Ta2Nb2CN3 (I4/mmm)

The starting structure is that of NbN (Fm-3m), with 1/4 of the N replaced by C and 1/2 of the Nb replaced by Ta in one ordered arrangement.

VASP relaxed the cell in r2SCAN, with PBE PAW potentials (C, N, Nb_sv, Ta_pv), a 520 eV cutoff, Gaussian smearing of 0.1 eV. A copy was also relaxed with PBEsol (GPAW) and the machine-learned potential PET-OMAD-S.

Computing times, on virtual CPUs of a shared Intel Xeon server
Method | k-points | One run
r2SCAN (VASP) | 12×12×12 | not given
r2SCAN (GPAW) | 12×12×12 | 11 min on 8 CPUs
PBEsol (GPAW) | 12×12×12 | 3.6 min on 8 CPUs
revTPSS (VASP) | 12×12×12 | not given
PET-OMAD-S | n/a | under 1 s on 1 CPU
One run is the wall time to compute the 8-atom cell from scratch, at fixed geometry with those k-points, plus any analysis of its bands, orbitals and charges, which differs between methods.

A machine-learned potential finds that this structure, once disturbed, distorts and gains at least 15 meV per atom. The formation energy's elemental references include diamond-cubic C. The density of states is a broadened average over interpolated bands, and can be 20% or more from the value at the Fermi level itself.

{"space_group": "I4/mmm (No. 139)", "abc_angstrom": [4.421, 4.421, 8.868], "angles": [90, 90, 90], "sites": [["C", "2a", 0, 0, 0], ["N", "4d", 0, 0.5, 0.25], ["N", "2b", 0, 0, 0.5], ["Nb", "4e", 0, 0, 0.2433], ["Ta", "4c", 0, 0.5, 0]]}

Property | Method and value
Formation energy (eV/atom) | r2SCAN gives −1.008, PBEsol gives −1.035, PET-OMAD-S gives −1.048
Volume per atom (Å³) | r2SCAN gives 10.84, PBEsol gives 10.60, PET-OMAD-S gives 10.63
Density of states at E_F (states/eV per atom) | r2SCAN gives 0.45, PBEsol gives 0.45

It has no band gap in r2SCAN, and the states at the Fermi level are mainly Nb d and Ta d.

At 0 K, PET-OMAD-S finds it unstable, with imaginary vibration at the zone centre (down to 152i cm⁻¹).